Orthorhombic HfZrW2Si4 from first principles

HfZrW2Si4 was modelled from HfTiV2Si4 (Pmm2; itself made from TiSi by substitution) by replacing V by W, then replacing Ti by Zr.

Method
Structure relaxed by r2SCAN in our DFT code. Also run on that structure: the hybrid HSE06 (our DFT code). Relaxed separately: PBEsol (our DFT code) and the machine-learned potential PET-OMat-S.

Computing times, on virtual CPUs of a shared AMD EPYC server
Method | k-points | One run
r2SCAN (our DFT code) | 12×5×9 | 93 s on 1 CPU
r2SCAN (GPAW) | 12×5×9 | not given
PBEsol (our DFT code) | 12×5×9 | 59 s on 1 CPU
OFR2 (VASP) | 12×5×9 | not given
r2SCAN+SOC (our DFT code) | 12×5×9 | 2 min on 2 CPUs
HSE06 (our DFT code) | 10×4×7 | 1.9 min on 4 CPUs
PET-OMat-S | n/a | under 1 s on 1 CPU
One run is the wall time to compute the 8-atom cell from scratch, at fixed geometry with those k-points, plus any analysis of its bands, orbitals and charges, which differs between methods.

A machine-learned potential finds that this structure, once disturbed, distorts and gains at least 104 meV per atom. HSE06 tends to make a metal's bands too wide and its moments too large, so a GGA is often nearer to measurement. The density of states is a broadened average over interpolated bands, and can be 20% or more from the value at the Fermi level itself.

Structure
The crystal is orthorhombic (Pmmm). Its primitive cell in extended XYZ format, in Å:
8
Lattice="3.4962 0 0 0 7.8459 0 0 0 4.6127" pbc="T T T"
Si 0 5.87 2.54
Si 0 1.976 2.54
Si 1.748 1.967 0.234
Si 1.748 5.879 0.234
Zr 1.748 0 2.54
W 0 3.923 0.234
W 0 0 0.234
Hf 1.748 3.923 2.54

Properties
Property | Method and value
Formation energy (eV/atom) | r2SCAN gives −0.096, PBEsol gives −0.211, PET-OMat-S gives −0.147
Volume per atom (Å³) | r2SCAN gives 15.82, PBEsol gives 15.59, PET-OMat-S gives 16.13
Density of states at E_F (states/eV per atom) | r2SCAN gives 0.53, HSE06 gives 0.43, PBEsol gives 0.56

It has no band gap in r2SCAN. It has none in HSE06 either.

Stability
At 0 K, PBEsol finds a vibration that is very soft or unstable.